Relaxed structures: TiAuZn2

Films of TiAuZn2 with (110) faces were cut to different thicknesses. Each has the bulk's composition, and bare surfaces. The in-plane lattice was held at the bulk's, and all atoms relaxed.

TiAuZn2 (Fm-3m), relaxed in PBEsol (Quantum ESPRESSO):
{"group": "Fm-3m", "cell": {"a": 6.183}, "sites": [["Au", "4b", 0, 0, 0.5], ["Ti", "4a", 0, 0, 0], ["Zn", "8c", 0.25, 0.25, 0.25]]}

The (110) surface of TiAuZn2 (Fm-3m), 4.4 Å film, relaxed in r2SCAN (VASP):
8
Lattice="4.4058 0 0 0 6.2307 0 0 0 15.1861" pbc="T T F"
Zn 0 1.69 6.061
Zn 0 4.54 6.061
Au 2.203 0 6.544
Ti 2.203 3.115 7.058
Ti 0 0 8.129
Au 0 3.115 8.642
Zn 2.203 1.425 9.125
Zn 2.203 4.806 9.125

The (110) surface of TiAuZn2 (Fm-3m), 4.4 Å film, relaxed in PBEsol (Quantum ESPRESSO):
8
Lattice="4.3722 0 0 0 6.1832 0 0 0 15.1861" pbc="T T F"
Zn 0 1.676 6.083
Zn 0 4.507 6.083
Au 2.186 0 6.559
Ti 2.186 3.092 7.051
Ti 0 0 8.135
Au 0 3.092 8.627
Zn 2.186 1.415 9.103
Zn 2.186 4.768 9.103

The (110) surface of TiAuZn2 (Fm-3m), 6.6 Å film, relaxed in r2SCAN (VASP):
12
Lattice="4.4058 0 0 0 6.2307 0 0 0 17.3722" pbc="T T F"
Zn 0 1.505 6.246
Zn 0 4.725 6.246
Ti 2.203 3.115 6.526
Au 2.203 0 6.648
Ti 0 0 8.686
Zn 2.203 1.624 8.686
Au 0 3.115 8.686
Zn 2.203 4.607 8.686
Au 2.203 0 10.724
Ti 2.203 3.115 10.846
Zn 0 1.505 11.126
Zn 0 4.725 11.126

The (110) surface of TiAuZn2 (Fm-3m), 6.6 Å film, relaxed in PBEsol (Quantum ESPRESSO):
12
Lattice="4.3722 0 0 0 6.1832 0 0 0 17.3722" pbc="T T F"
Zn 0 1.505 6.287
Zn 0 4.678 6.287
Ti 2.186 3.092 6.545
Au 2.186 0 6.657
Ti 0 0 8.686
Zn 2.186 1.607 8.686
Au 0 3.092 8.686
Zn 2.186 4.576 8.686
Au 2.186 0 10.715
Ti 2.186 3.092 10.827
Zn 0 1.505 11.086
Zn 0 4.678 11.086

The (110) surface of TiAuZn2 (Fm-3m), 8.7 Å film, relaxed in r2SCAN (VASP):
16
Lattice="4.4058 0 0 0 6.2307 0 0 0 19.5582" pbc="T T F"
Zn 0 1.62 5.976
Zn 0 4.611 5.976
Au 2.203 0 6.619
Ti 2.203 3.115 6.73
Ti 0 0 8.149
Au 0 3.115 8.494
Zn 2.203 1.581 8.958
Zn 2.203 4.65 8.958
Zn 0 1.535 10.6
Zn 0 4.696 10.6
Au 2.203 0 11.064
Ti 2.203 3.115 11.409
Ti 0 0 12.828
Au 0 3.115 12.939
Zn 2.203 1.496 13.582
Zn 2.203 4.735 13.582

The (110) surface of TiAuZn2 (Fm-3m), 8.7 Å film, relaxed in PBEsol (Quantum ESPRESSO):
16
Lattice="4.3722 0 0 0 6.1832 0 0 0 19.5582" pbc="T T F"
Zn 0 1.609 6.03
Zn 0 4.574 6.03
Au 2.186 0 6.65
Ti 2.186 3.092 6.756
Ti 0 0 8.191
Au 0 3.092 8.509
Zn 2.186 1.563 8.953
Zn 2.186 4.62 8.953
Zn 0 1.529 10.606
Zn 0 4.654 10.606
Au 2.186 0 11.05
Ti 2.186 3.092 11.367
Ti 0 0 12.802
Au 0 3.092 12.908
Zn 2.186 1.482 13.528
Zn 2.186 4.701 13.528
